Relaxed structures: Cr3Pt

Biaxial strain was applied to Cr3Pt in the (111) plane. Positive strain is tensile. The atoms and the rest of the lattice relaxed, so that the only stress is the imposed one.

Cr3Pt (Pm-3n), relaxed in r2SCAN (VASP):
{"group": "Pm-3n", "cell": {"a": 4.629}, "sites": [["Cr", "6c", 0, 0.5, 0.25], ["Pt", "2a", 0, 0, 0]]}

Cr3Pt (Pm-3n), relaxed in r2SCAN-L (VASP):
{"group": "Pm-3n", "cell": {"a": 4.643}, "sites": [["Cr", "6c", 0, 0.5, 0.25], ["Pt", "2a", 0, 0, 0]]}

Cr3Pt (Pm-3n), +0.75% biaxial strain in the (111) plane, relaxed in r2SCAN (VASP):
{"group": "R-3c", "cell": {"a": 6.596, "c": 7.936}, "sites": [["Cr", "18e", 0, 0.2521, 0.25], ["Pt", "6b", 0, 0, 0]]}

Cr3Pt (Pm-3n), +0.75% biaxial strain in the (111) plane, relaxed in PBEsol (VASP):
{"group": "R-3c", "cell": {"a": 6.572, "c": 7.912}, "sites": [["Cr", "18e", 0, 0.252, 0.25], ["Pt", "6b", 0, 0, 0]]}

Cr3Pt (Pm-3n), +0.75% biaxial strain in the (111) plane, relaxed in r2SCAN-L (VASP):
{"group": "R-3c", "cell": {"a": 6.615, "c": 7.956}, "sites": [["Cr", "18e", 0, 0.2523, 0.25], ["Pt", "6b", 0, 0, 0]]}

Cr3Pt (Pm-3n), +1.5% biaxial strain in the (111) plane, relaxed in r2SCAN (VASP):
{"group": "R-3c", "cell": {"a": 6.645, "c": 7.858}, "sites": [["Cr", "18e", 0, 0.254, 0.25], ["Pt", "6b", 0, 0, 0]]}

Cr3Pt (Pm-3n), +1.5% biaxial strain in the (111) plane, relaxed in PBEsol (VASP):
{"group": "R-3c", "cell": {"a": 6.621, "c": 7.837}, "sites": [["Cr", "18e", 0, 0.2539, 0.25], ["Pt", "6b", 0, 0, 0]]}

Cr3Pt (Pm-3n), +1.5% biaxial strain in the (111) plane, relaxed in r2SCAN-L (VASP):
{"group": "R-3c", "cell": {"a": 6.664, "c": 7.876}, "sites": [["Cr", "18e", 0, 0.2544, 0.25], ["Pt", "6b", 0, 0, 0]]}

Cr3Pt (Pm-3n), +2.25% biaxial strain in the (111) plane, relaxed in r2SCAN (VASP):
{"group": "R-3c", "cell": {"a": 6.694, "c": 7.78}, "sites": [["Cr", "18e", 0, 0.256, 0.25], ["Pt", "6b", 0, 0, 0]]}

Cr3Pt (Pm-3n), +2.25% biaxial strain in the (111) plane, relaxed in PBEsol (VASP):
{"group": "R-3c", "cell": {"a": 6.67, "c": 7.762}, "sites": [["Cr", "18e", 0, 0.2559, 0.25], ["Pt", "6b", 0, 0, 0]]}

Cr3Pt (Pm-3n), +2.25% biaxial strain in the (111) plane, relaxed in r2SCAN-L (VASP):
{"group": "R-3c", "cell": {"a": 6.713, "c": 7.797}, "sites": [["Cr", "18e", 0, 0.2565, 0.25], ["Pt", "6b", 0, 0, 0]]}

Cr3Pt (Pm-3n), +2.25% biaxial strain in the (111) plane, other dimensions held, relaxed in r2SCAN (VASP):
{"group": "R-3c", "cell": {"a": 6.694, "c": 8.018}, "sites": [["Cr", "18e", 0, 0.2527, 0.25], ["Pt", "6b", 0, 0, 0]]}

Cr3Pt (Pm-3n), +2.25% biaxial strain in the (111) plane, other dimensions held, relaxed in PBEsol (VASP):
{"group": "R-3c", "cell": {"a": 6.67, "c": 7.99}, "sites": [["Cr", "18e", 0, 0.2526, 0.25], ["Pt", "6b", 0, 0, 0]]}

Cr3Pt (Pm-3n), +2.25% biaxial strain in the (111) plane, other dimensions held, relaxed in r2SCAN-L (VASP):
{"group": "R-3c", "cell": {"a": 6.713, "c": 8.041}, "sites": [["Cr", "18e", 0, 0.253, 0.25], ["Pt", "6b", 0, 0, 0]]}
